Computed properties of SnPbGe4S2Te4 (Cm)

This crystal was modelled from SnGe2STe2 (P3m1; itself made from GeTe by substitution) by replacing 50% of the Sn by Pb in an ordered pattern.

The geometry is from PBEsol (our DFT code, 420 eV cutoff) under symmetry constraints. Single-point runs followed with the hybrid HSE06 (VASP). Values from the machine-learned potential MACE-MPA-0 follow a separate relaxation.

Computing times, on virtual CPUs of a shared AMD EPYC server
Method | k-points | One run
PBEsol (our DFT code) | 6×6×6 | 3.7 min on 1 CPU
r2SCAN (our DFT code) | 6×6×6 | 74 s on 2 CPUs
TASK (GPAW) | 6×6×6 | not given
sX-LDA (VASP) | 3×3×3 | not given
HSE06 (VASP) | 3×3×3 | not given
MACE-MPA-0 | n/a | under 1 s on 1 CPU
One run is the wall time to compute the 12-atom cell from scratch, at fixed geometry with those k-points, plus any analysis of its bands, orbitals and charges, which differs between methods.

Spin-orbit coupling is left out of the properties listed below, though the crystal holds Pb and Te. The formation energy's elemental references include the S8 molecule.

Property | PBEsol | HSE06 | MACE-MPA-0
Band gap (eV) | 0.36 | 0.66 | n/a
Formation energy (eV/atom) | −0.218 | n/a | −0.215
Volume per atom (Å³) | 25.81 | n/a | 28.20
Bulk modulus (GPa) | 43 | n/a | 32
Harmonic-mean electron mass (m_e) | 0.208 | n/a | n/a

In PBEsol the gap is direct in this ordered cell.

The polar vibrations of monochalcogenides of Ge, Sn or Pb are sensitive to the pseudopotential, the basis and, with a narrow gap or none, the k-mesh. Under one functional, two programs can differ on them by tens of cm⁻¹, and even on whether the cell is stable, so a difference between methods needn't come from the functional. At 0 K, PBEsol finds no imaginary vibration at the zone centre.

Monoclinic, Cm (No. 8), with a = 21.963 Å, b = 4.145 Å, c = 7.195 Å, β = 109.0°
S 2a (0.9179, 0, 0.233), 2a (0.4191, 0, 0.766)
Ge 2a (0.9983, 0, 0.005), 2a (0.5002, 0, 0.498), 2a (0.6677, 0, 0.001), 2a (0.1672, 0, 0.504)
Pb 2a (0.8515, 0, 0.519)
Sn 2a (0.3508, 0, 0.016)
Te 2a (0.2399, 0, 0.240), 2a (0.7414, 0, 0.740), 2a (0.5735, 0, 0.241), 2a (0.0725, 0, 0.737)

Sn has 3 S at 2.69 to 2.72 and 3 Te at 3.30 to 3.33 Å.